Relaxed structures: Zr4TaNbMo2N8

Biaxial strain was applied to Zr4TaNbMo2N8 in the (001) plane. Positive strain is tensile. Indices refer to the conventional cell of the ordered crystal (Fmm2). The atoms and the rest of the lattice relaxed, so that the only stress is the imposed one.

Zr4TaNbMo2N8 (Fmm2), relaxed in PBEsol (VASP):
{"group": "Fmm2", "cell": {"a": 6.045, "b": 10.989, "c": 10.47}, "sites": [["Mo", "8b", 0.25, 0.25, 0.0821], ["N", "8c", 0, 0.1277, 0.0077], ["N", "8c", 0, 0.1287, 0.5065], ["N", "16e", 0.248, 0.1244, 0.2433], ["Nb", "4a", 0, 0, 0.6663], ["Ta", "4a", 0, 0, 0.1671], ["Zr", "8c", 0, 0.249, 0.8323], ["Zr", "8d", 0.2491, 0, 0.418]]}

Zr4TaNbMo2N8 (Fmm2), +1% biaxial strain in the (001) plane, relaxed in PBEsol (VASP):
{"group": "Fmm2", "cell": {"a": 6.105, "b": 11.099, "c": 10.399}, "sites": [["Mo", "8b", 0.25, 0.25, 0.4183], ["N", "8c", 0, 0.1279, 0.9922], ["N", "8c", 0, 0.1289, 0.4934], ["N", "16e", 0.2479, 0.1244, 0.7569], ["Nb", "4a", 0, 0, 0.3331], ["Ta", "4a", 0, 0, 0.8323], ["Zr", "8c", 0, 0.249, 0.168], ["Zr", "8d", 0.2491, 0, 0.5816]]}

Zr4TaNbMo2N8 (Fmm2), +2% biaxial strain in the (001) plane, relaxed in PBEsol (VASP):
{"group": "Fmm2", "cell": {"a": 6.166, "b": 11.209, "c": 10.33}, "sites": [["Mo", "8b", 0.25, 0.25, 0.0814], ["N", "8c", 0, 0.1279, 0.0078], ["N", "8c", 0, 0.1291, 0.5067], ["N", "16e", 0.2478, 0.1243, 0.243], ["Nb", "4a", 0, 0, 0.6674], ["Ta", "4a", 0, 0, 0.1682], ["Zr", "8c", 0, 0.249, 0.8317], ["Zr", "8d", 0.249, 0, 0.4188]]}

Zr4TaNbMo2N8 (Fmm2), +3% biaxial strain in the (001) plane, relaxed in PBEsol (VASP):
{"group": "Fmm2", "cell": {"a": 6.226, "b": 11.319, "c": 10.263}, "sites": [["Mo", "8b", 0.25, 0.25, 0.0811], ["N", "8c", 0, 0.128, 0.0078], ["N", "8c", 0, 0.1293, 0.5068], ["N", "16e", 0.2477, 0.1242, 0.2428], ["Nb", "4a", 0, 0, 0.6679], ["Ta", "4a", 0, 0, 0.1686], ["Zr", "8c", 0, 0.249, 0.8316], ["Zr", "8d", 0.2488, 0, 0.419]]}

Zr4TaNbMo2N8 (Fmm2), +3% biaxial strain in the (001) plane, other dimensions held, relaxed in PBEsol (VASP):
{"group": "Fmm2", "cell": {"a": 6.226, "b": 11.319, "c": 10.47}, "sites": [["Mo", "8b", 0.25, 0.25, 0.0815], ["N", "8c", 0, 0.1279, 0.0081], ["N", "8c", 0, 0.1291, 0.5068], ["N", "16e", 0.2475, 0.1243, 0.2428], ["Nb", "4a", 0, 0, 0.667], ["Ta", "4a", 0, 0, 0.1679], ["Zr", "8c", 0, 0.249, 0.8319], ["Zr", "8d", 0.2489, 0, 0.4186]]}
